Crystal record: TaNb2As (I-4)

The starting structure is a calculated one from the Alexandria database (agm005797234).

We optimised the atoms and lattice with plane-wave r2SCAN in our DFT code, keeping the symmetry. We then ran the hybrid HSE06 (our DFT code) on the result. For comparison we relaxed it with PBEsol (our DFT code) and the machine-learned potential PET-OMAD-S.

Computing times, on virtual CPUs of a shared Intel Xeon server
Method | k-points | One run
r2SCAN (our DFT code) | 6×6×6 | 2 min on 4 CPUs
r2SCAN (VASP) | 6×6×6 | not given
PBEsol (our DFT code) | 6×6×6 | 84 s on 4 CPUs
HSE06 (our DFT code) | 6×6×6 | 4.1 min on 16 CPUs
PET-OMAD-S | n/a | under 1 s on 1 CPU
One run is the wall time to compute the 16-atom cell from scratch, at fixed geometry with those k-points, plus any analysis of its bands, orbitals and charges, which differs between methods.

HSE06 tends to make a metal's bands too wide and its moments too large, so a GGA is often nearer to measurement. The density of states is a broadened average over interpolated bands, and can be 20% or more from the value at the Fermi level itself.

{"space_group": "I-4 (No. 82)", "abc_angstrom": [10.352, 10.352, 5.165], "angles": [90, 90, 90], "sites": [["As", "8g", 0.5268, 0.209, 0.0128], ["Nb", "8g", 0.0155, 0.6442, 0.0129], ["Nb", "8g", 0.0834, 0.096, 0.2369], ["Ta", "8g", 0.3089, 0.2834, 0.2554]]}

At 0 K, PBEsol finds no imaginary vibration at the zone centre.

Property | r2SCAN | HSE06 | PBEsol | PET-OMAD-S
Formation energy (eV/atom) | −0.465 | n/a | −0.436 | −0.423
Volume per atom (Å³) | 17.30 | n/a | 16.93 | 16.97
Bulk modulus (GPa) | n/a | n/a | 206 | 182
Density of states within 0.4 eV of E_F (states/eV per atom) | 0.61 | 0.47 | 0.68 | n/a
Shear modulus (GPa) | n/a | n/a | 78 | 63
Debye temperature from elasticity (K) | n/a | n/a | 349 | 315
Highest phonon at Γ (cm⁻¹) | n/a | n/a | 290 | 273

It has no band gap in r2SCAN, and the states at the Fermi level are mainly Nb d and Ta d. It has none in HSE06 either.